Hexagonal V4AuAlC2 from first principles

The starting structure is a calculated one, made by putting other elements into a structure from the Materials Project or the Crystallography Open Database and relaxing it with the learned potential PET-OMat.

Our DFT code relaxed the cell in r2SCAN, with our DFT code's soft PAW datasets, plane waves to 500 eV, Gaussian smearing of 0.1 eV. A copy was also relaxed with PBEsol (our DFT code).

Computing times, on virtual CPUs of a shared Intel Xeon server
Method | k-points | One run
r2SCAN (our DFT code) | 16×16×3 | 78 s on 1 CPU
PBEsol (our DFT code) | 16×16×3 | 58 s on 1 CPU
OFR2 (VASP) | 16×16×3 | not given
MS2 (VASP) | 16×16×3 | not given
HSE06 (our DFT code) | 13×13×3 | 70 s on 6 CPUs
HISS (our DFT code) | 13×13×3 | 72 s on 6 CPUs
One run is the wall time to compute the 8-atom cell from scratch, at fixed geometry with those k-points, plus any analysis of its bands, orbitals and charges, which differs between methods.

The formation energy's elemental references include diamond-cubic C. The resistivity is only the part that phonons cause in a perfect, ordered crystal, by the Boltzmann equation with harmonic phonons and no thermal expansion. In tests, half of 74 compounds measured 1.1 to 2 times r2SCAN's value, or 1.2 to 2.1 times PBEsol's, in part from their defects. A quarter measured more, carbides often several times as much, and a few about a third less than was computed. Spin-orbit coupling is left out, and can matter with Au: in tests with Ta, W, Re, Ir and Pt, leaving it out put the resistivity 4 to 36% low. The mean over directions is the inverse of the mean conductivity, and is near a polycrystal's value.

The crystal is hexagonal (P-6m2). Its primitive cell in extended XYZ format, in Å:
8
Lattice="2.9159 0 0 -1.4579 2.5252 0 0 0 13.1598" pbc="T T T"
C 1.458 0.842 3.315
C 1.458 0.842 9.845
Al 0 1.683 6.58
V 0 0 4.422
V 0 0 8.738
V 0 1.683 2.243
V 0 1.683 10.916
Au 0 0 0

Property | r2SCAN | PBEsol
Formation energy (eV/atom) | −0.545 | −0.523
Volume per atom (Å³) | 12.11 | 11.91
Resistivity from phonons at 300 K (mean over directions), in μΩ cm | 26.4 | 20.1
Bulk modulus (GPa) | n/a | 201

It has no band gap in r2SCAN, and the states at the Fermi level are mainly V d. It has none in HSE06 or HISS either.

At 0 K, r2SCAN finds no imaginary vibration in a supercell of 400 atoms.